Hf2MoTiO8 (C222)

Hf2MoTiO8 was derived from Hf2WTiO8 (C222; itself made from TiO2 by substitution) by replacing W by Mo.

How was it computed?
The geometry is from r2SCAN (VASP, 520 eV cutoff) under symmetry constraints. Values from PBEsol (VASP) and the machine-learned potential PET-OMat-S follow a separate relaxation.

Computing times, on virtual CPUs of a shared Intel Xeon server
Method | k-points | One run
r2SCAN (VASP) | 7×7×6 | not given
PBEsol (VASP) | 7×7×6 | not given
HSE06 (VASP) | 4×4×4 | not given
PET-OMat-S | n/a | under 1 s on 1 CPU
PBEsol+DMFT (w2dynamics) | 8×6×8 | 43 min on 8 CPUs
One run is the wall time to compute the 12-atom cell from scratch, at fixed geometry with those k-points, plus any analysis of its bands, orbitals and charges, which differs between methods. DMFT's k-points and times are for primitive cells, which can have fewer atoms, and one run covers its bands and all the iterations of its loop.

r2SCAN tends to overstate a metal's moments. r2SCAN often misses the gap of magnetic compounds like this one. The density of states is a broadened average over interpolated bands, and can be 20% or more from the value at the Fermi level itself. The spins were started parallel, and another order may lie lower.

What does the calculation predict?
Property | r2SCAN | PBEsol | PET-OMat-S
Formation energy (eV/atom) | −3.238 | −3.016 | n/a
Spin moment per atom (μB) | 0.17 | 0.14 | n/a
Volume per atom (Å³) | 12.96 | 12.83 | 13.37
Bulk modulus (GPa) | n/a | n/a | 177
Density of states within 0.4 eV of E_F (states/eV per atom) | 0.22 | 0.30 | n/a

It has no band gap in r2SCAN, and the states at the Fermi level are mainly Mo d and O p. Dynamical mean-field theory (PBEsol+DMFT in w2dynamics; U = 3.7 eV and J = 0.53 eV on Mo d; U = 4.6 eV and J = 0.57 eV on Ti d; a static U of 8 eV on O p) describes the paramagnet at 600 K. Such results depend on U and J, and some true Mott insulators stay metals. The paramagnet is a bad metal, in which d electrons of Mo scatter too strongly to form quasiparticles, so it has no mass enhancement. It has unscreened d moments of up to 1.8 μB.

What is known of its stability?
At 0 K, PET-OMat-S finds no imaginary vibration at the zone centre.

Where are the atoms?
{"space_group": "C222 (No. 21)", "abc_angstrom": [5.547, 10.11, 5.547], "angles": [90, 90, 90], "sites": [["O", "4h", 0, 0.3037, 0.5], ["O", "8l", 0.2513, 0.0375, 0.7474], ["O", "4g", 0, 0.2045, 0], ["Ti", "2c", 0, 0.5, 0.5], ["Hf", "4k", 0.25, 0.25, 0.7485], ["Mo", "2a", 0, 0, 0]]}